Relaxed structures: Rb2P3

One point defect at a time was put into Rb2P3: P vacancy (site 1 of 2); P vacancy (site 2 of 2); F interstitial. The perfect cell has 30 atoms. Its lattice was held, and the atoms relaxed.

Rb2P3 (Fmmm), relaxed in r2SCAN+D3(BJ):
{"group": "Fmmm", "cell": {"a": 8.921, "b": 9.606, "c": 14.517}, "sites": [["P", "8i", 0, 0, 0.3508], ["P", "16n", 0.2082, 0, 0.4259], ["Rb", "8f", 0.25, 0.25, 0.25], ["Rb", "8h", 0, 0.2198, 0]]}

A neutral P vacancy (site 1 of 2) in Rb2P3 (Fmmm), 30-atom cell, spin-polarized, relaxed in r2SCAN:
29
Lattice="0 -4.8463 -7.3595 0 -4.8463 7.3595 -13.5229 -4.8463 0" pbc="T T T"
P -9.021 -9.247 -5.228
Rb -11.269 -7.288 -3.693
Rb -6.766 -7.297 -3.693
Rb -2.255 -7.299 -3.646
P -4.471 -9.713 -2.138
P -0.044 -4.867 -2.14
P -10.076 -4.764 -1.209
P -7.902 -4.762 -1.184
P -11.71 -9.703 -1.045
P -6.327 -9.708 -1.042
P -2.617 -9.731 -1.035
P -1.897 -4.882 -1.038
Rb -9.015 -7.767 -0.051
Rb -13.464 -12.454 0.023
Rb -13.51 -7.001 0.035
Rb -4.532 -7.002 0.037
Rb -4.578 -2.766 0.025
Rb -9.019 -11.605 0.065
P -10.729 -5.068 0.882
P -7.299 -5.086 0.918
P -11.702 -9.705 1.113
P -6.334 -9.708 1.116
P -2.625 -9.73 1.118
P -1.888 -4.883 1.115
P -4.483 -9.709 2.215
P -0.03 -4.857 2.213
Rb -11.204 -7.121 3.601
Rb -6.826 -7.14 3.618
Rb -2.262 -7.297 3.712

A neutral P vacancy (site 1 of 2) in Rb2P3 (Fmmm), 30-atom cell, spin-polarized, relaxed in PBEsol:
29
Lattice="0 -4.7772 -7.2881 0 -4.7772 7.2881 -13.3602 -4.7772 0" pbc="T T T"
P -8.911 -9.105 -5.17
Rb -11.133 -7.177 -3.653
Rb -6.69 -7.179 -3.652
Rb -2.223 -7.193 -3.61
P -4.414 -9.535 -2.14
P -0.044 -4.81 -2.141
P -9.983 -4.697 -1.208
P -7.807 -4.695 -1.196
P -11.544 -9.554 -1.047
P -6.273 -9.603 -1.044
P -2.56 -9.63 -1.037
P -1.899 -4.803 -1.037
Rb -8.906 -7.649 -0.056
Rb -13.305 -12.249 0.029
Rb -13.35 -6.932 0.039
Rb -4.47 -6.931 0.038
Rb -4.514 -2.697 0.033
Rb -8.909 -11.455 0.06
P -10.616 -5.014 0.884
P -7.198 -5.02 0.901
P -11.535 -9.576 1.114
P -2.568 -9.555 1.117
P -6.281 -9.529 1.115
P -1.888 -4.826 1.118
P -4.428 -9.605 2.215
P -0.027 -4.776 2.215
Rb -11.073 -7.029 3.572
Rb -6.736 -7.033 3.58
Rb -2.236 -7.193 3.679

A neutral P vacancy (site 1 of 2) in Rb2P3 (Fmmm), 30-atom cell, spin-polarized, relaxed in r2SCAN+D3(BJ):
29
Lattice="0 -4.803 -7.2587 0 -4.803 7.2587 -13.382 -4.803 0" pbc="T T T"
P -8.926 -9.169 -5.125
Rb -11.153 -7.22 -3.632
Rb -6.691 -7.221 -3.63
Rb -2.233 -7.232 -3.6
P -4.426 -9.64 -2.139
P -0.038 -4.836 -2.141
P -9.991 -4.723 -1.204
P -7.819 -4.719 -1.187
P -11.571 -9.611 -1.042
P -6.275 -9.61 -1.041
P -2.577 -9.635 -1.038
P -1.888 -4.829 -1.04
Rb -13.315 -12.357 0.019
Rb -8.922 -7.702 -0.045
Rb -13.362 -6.926 0.023
Rb -4.488 -6.926 0.024
Rb -4.536 -2.754 0.02
Rb -8.924 -11.498 0.069
P -10.635 -5.022 0.886
P -7.207 -5.033 0.91
P -11.566 -9.623 1.111
P -6.281 -9.627 1.113
P -2.584 -9.646 1.109
P -1.881 -4.842 1.108
P -4.434 -9.608 2.21
P -0.031 -4.805 2.208
Rb -11.078 -7.079 3.564
Rb -6.768 -7.088 3.573
Rb -2.235 -7.23 3.657

A neutral P vacancy (site 2 of 2) in Rb2P3 (Fmmm), 30-atom cell, spin-polarized, relaxed in r2SCAN:
29
Lattice="0 -4.8463 -7.3595 0 -4.8463 7.3595 -13.5229 -4.8463 0" pbc="T T T"
Rb -6.838 -7.295 -3.712
Rb -2.253 -7.294 -3.655
Rb -11.261 -7.244 -3.684
P -9.04 -4.846 -2.255
P -0.038 -4.846 -2.179
P -4.491 -9.693 -2.13
P -11.685 -9.693 -1.111
P -6.362 -9.693 -1.057
P -10.828 -4.846 -1.112
P -1.888 -4.846 -1.066
P -2.651 -9.693 -1.01
Rb -8.963 -11.858 -0.054
Rb -8.963 -7.527 -0.054
Rb -0.012 -7.555 0.002
Rb -0.012 -2.137 0.002
Rb -4.52 -6.981 0.077
Rb -4.52 -2.711 0.077
P -11.654 -9.693 1.041
P -10.812 -4.846 1.018
P -6.388 -9.693 1.1
P -2.667 -9.693 1.144
P -7.111 -4.846 1.108
P -1.861 -4.846 1.09
P -8.977 -4.846 2.11
P -13.506 -9.693 2.154
P -4.542 -9.693 2.217
Rb -6.838 -7.244 3.648
Rb -11.261 -7.295 3.676
Rb -2.253 -7.245 3.704

A neutral P vacancy (site 2 of 2) in Rb2P3 (Fmmm), 30-atom cell, spin-polarized, relaxed in PBEsol:
29
Lattice="0 -4.7772 -7.2881 0 -4.7772 7.2881 -13.3602 -4.7772 0" pbc="T T T"
Rb -6.759 -7.196 -3.685
Rb -2.224 -7.19 -3.619
Rb -11.118 -7.136 -3.645
P -8.908 -4.777 -2.225
P -0.04 -4.777 -2.181
P -4.436 -9.554 -2.132
P -11.519 -9.554 -1.115
P -6.31 -9.554 -1.059
P -10.716 -4.777 -1.11
P -1.891 -4.777 -1.066
P -2.592 -9.554 -1.011
Rb -8.855 -11.711 -0.053
Rb -8.855 -7.398 -0.053
Rb -0.012 -7.418 0.001
Rb -0.012 -2.137 0.001
Rb -4.466 -6.911 0.079
Rb -4.466 -2.643 0.079
P -11.485 -9.554 1.04
P -10.715 -4.777 1.023
P -6.338 -9.554 1.101
P -2.61 -9.554 1.146
P -7.014 -4.777 1.078
P -1.862 -4.777 1.092
P -8.87 -4.777 2.104
P -13.34 -9.554 2.155
P -4.488 -9.554 2.219
Rb -11.118 -7.196 3.643
Rb -6.759 -7.136 3.603
Rb -2.224 -7.142 3.669

A neutral P vacancy (site 2 of 2) in Rb2P3 (Fmmm), 30-atom cell, spin-polarized, relaxed in r2SCAN+D3(BJ):
29
Lattice="0 -4.803 -7.2587 0 -4.803 7.2587 -13.382 -4.803 0" pbc="T T T"
Rb -11.142 -7.182 -3.633
Rb -6.765 -7.22 -3.645
Rb -2.227 -7.231 -3.609
P -8.928 -4.803 -2.228
P -0.032 -4.803 -2.18
P -4.447 -9.606 -2.133
P -11.544 -9.606 -1.108
P -6.312 -9.606 -1.056
P -10.726 -4.803 -1.104
P -1.88 -4.803 -1.07
P -2.609 -9.606 -1.014
Rb -8.875 -11.739 -0.049
Rb -8.875 -7.473 -0.049
Rb -0.011 -7.497 0.001
Rb -0.011 -2.109 0.001
Rb -4.481 -6.907 0.066
Rb -4.481 -2.699 0.066
P -11.516 -9.606 1.04
P -10.718 -4.803 1.021
P -6.336 -9.606 1.098
P -2.623 -9.606 1.137
P -7.03 -4.803 1.083
P -1.855 -4.803 1.082
P -8.882 -4.803 2.105
P -13.365 -9.606 2.15
P -4.492 -9.606 2.213
Rb -11.142 -7.227 3.626
Rb -6.765 -7.189 3.613
Rb -2.227 -7.178 3.65

A neutral F interstitial in Rb2P3 (Fmmm), 30-atom cell, relaxed in r2SCAN:
31
Lattice="0 -4.8463 -7.3595 0 -4.8463 7.3595 -13.5229 -4.8463 0" pbc="T T T"
Rb -11.245 -7.334 -3.752
Rb -6.652 -7.393 -3.733
Rb -2.363 -7.393 -3.733
P -13.46 -9.723 -2.258
P -9.078 -4.877 -2.258
P -4.508 -9.833 -1.998
P -11.605 -9.736 -1.15
P -10.933 -4.89 -1.15
P -7.23 -4.909 -1.147
P -1.786 -4.909 -1.147
P -6.357 -9.743 -0.914
P -2.658 -9.743 -0.914
Rb -13.506 -12.474 -0.086
Rb -9.033 -7.627 -0.086
Rb -9.011 -11.886 -0.009
Rb -4.508 -6.918 -0.038
Rb -0.004 -2.194 -0.009
Rb -4.508 -2.83 0.144
P -11.589 -9.765 0.995
P -10.949 -4.919 0.995
P -7.244 -4.945 0.986
P -1.772 -4.945 0.986
P -6.369 -9.615 1.22
P -2.647 -9.615 1.22
P -13.448 -9.791 2.091
P -9.09 -4.944 2.091
P -4.508 -9.42 2.288
F -4.508 -3.336 2.596
Rb -11.293 -7.334 3.608
Rb -6.76 -7.175 3.727
Rb -2.256 -7.175 3.727

A neutral F interstitial in Rb2P3 (Fmmm), 30-atom cell, relaxed in PBEsol:
31
Lattice="0 -4.7772 -7.2881 0 -4.7772 7.2881 -13.3602 -4.7772 0" pbc="T T T"
Rb -6.587 -7.281 -3.694
Rb -2.319 -7.281 -3.694
Rb -11.113 -7.229 -3.717
P -13.3 -9.588 -2.262
P -8.967 -4.81 -2.262
P -4.453 -9.691 -2.004
P -11.442 -9.596 -1.153
P -10.825 -4.818 -1.153
P -7.115 -4.835 -1.151
P -1.792 -4.835 -1.151
P -6.306 -9.605 -0.92
P -2.601 -9.605 -0.92
Rb -13.341 -12.266 -0.086
Rb -8.926 -7.489 -0.086
Rb -8.909 -11.747 -0.018
Rb -13.358 -6.969 -0.018
Rb -4.453 -6.855 -0.035
Rb -4.453 -2.753 0.166
P -11.425 -9.626 0.996
P -7.129 -4.873 0.987
P -1.778 -4.873 0.987
P -10.842 -4.849 0.996
P -6.319 -9.476 1.221
P -2.588 -9.476 1.221
P -13.288 -9.647 2.091
P -8.979 -4.869 2.091
P -4.453 -9.295 2.287
F -4.453 -3.312 2.599
Rb -11.154 -7.229 3.571
Rb -6.678 -7.074 3.689
Rb -2.229 -7.074 3.689

A neutral F interstitial in Rb2P3 (Fmmm), 30-atom cell, relaxed in r2SCAN+D3(BJ):
31
Lattice="0 -4.803 -7.2587 0 -4.803 7.2587 -13.382 -4.803 0" pbc="T T T"
Rb -11.127 -7.266 -3.703
Rb -6.604 -7.332 -3.67
Rb -2.317 -7.332 -3.67
P -13.324 -9.636 -2.259
P -8.979 -4.833 -2.259
P -4.461 -9.748 -1.993
P -11.473 -9.646 -1.15
P -10.83 -4.843 -1.15
P -7.136 -4.862 -1.147
P -1.786 -4.862 -1.147
P -6.303 -9.653 -0.911
P -2.618 -9.653 -0.911
Rb -13.367 -12.365 -0.087
Rb -8.937 -7.562 -0.087
Rb -8.914 -11.771 -0.009
Rb -4.461 -6.853 -0.032
Rb -0.008 -2.165 -0.009
Rb -4.461 -2.815 0.119
P -11.456 -9.673 0.991
P -10.847 -4.87 0.991
P -7.152 -4.899 0.983
P -1.77 -4.899 0.983
P -6.317 -9.539 1.224
P -2.604 -9.539 1.224
P -13.31 -9.701 2.087
P -8.993 -4.898 2.087
P -4.461 -9.351 2.291
F -4.461 -3.314 2.563
Rb -11.176 -7.266 3.555
Rb -6.701 -7.107 3.679
Rb -2.22 -7.107 3.679
